Crystal record: In5PSb4 (Cmmm)

This crystal was modelled from In5AsSb4 (Cmmm; itself made from InSb by substitution) by replacing As by P.

How was it computed?
We optimised the atoms and lattice with plane-wave r2SCAN in VASP, keeping the symmetry. We then ran the hybrid HSE06 (VASP) on the result. For comparison we relaxed it with PBEsol (VASP) and the machine-learned potential PET-OMAD-S.

Computing times, on virtual CPUs of a shared Intel Xeon server
Method | k-points | One run
r2SCAN (VASP) | 8×6×6 | not given
r2SCAN (GPAW) | 8×6×6 | 19 min on 8 CPUs
PBEsol (VASP) | 8×6×6 | not given
MS-PBEl (VASP) | 8×6×6 | not given
HSE06 (VASP) | 10×6×6 | not given
PET-OMAD-S | n/a | under 1 s on 1 CPU
One run is the wall time to compute the 10-atom cell from scratch, at fixed geometry with those k-points, plus any analysis of its bands, orbitals and charges, which differs between methods. HSE06 (VASP) takes its exact exchange from every second k-point along each axis.

A machine-learned potential finds that this structure, once disturbed, distorts and gains at least 69 meV per atom. The formation energy's elemental references include orthorhombic P. HSE06 tends to make a metal's bands too wide and its moments too large, so a GGA is often nearer to measurement. The density of states is a broadened average over interpolated bands, and can be 20% or more from the value at the Fermi level itself. The k-mesh alone can make changes of about 3% in the density of states, so its trend here is hardly resolved.

Where are the atoms?
Orthorhombic, Cmmm (No. 65), with a = 5.753 Å, b = 23.693 Å, c = 4.048 Å
P 2d (0, 0, 1/2)
In 4i (0, 0.0770, 0), 4i (0, 0.2745, 0), 2b (0, 1/2, 0)
Sb 4j (0, 0.3689, 1/2), 4j (0, 0.1727, 1/2)

What is known of its stability?
At 0 K, PET-OMAD-S finds it unstable, with imaginary vibration at the zone centre (down to 100i cm⁻¹). In r2SCAN it is unstable against its elements.

What does the calculation predict?
Property | Method and value
Formation energy (eV/atom) | r2SCAN gives 0.120, PBEsol gives 0.111, PET-OMAD-S gives 0.115
Volume per atom (Å³) | r2SCAN gives 27.59, PBEsol gives 25.74, PET-OMAD-S gives 25.90
Density of states at E_F (states/eV per atom) | r2SCAN gives 0.45, HSE06 gives 0.38, PBEsol gives 0.48

It has no band gap in r2SCAN. It has none in HSE06 either.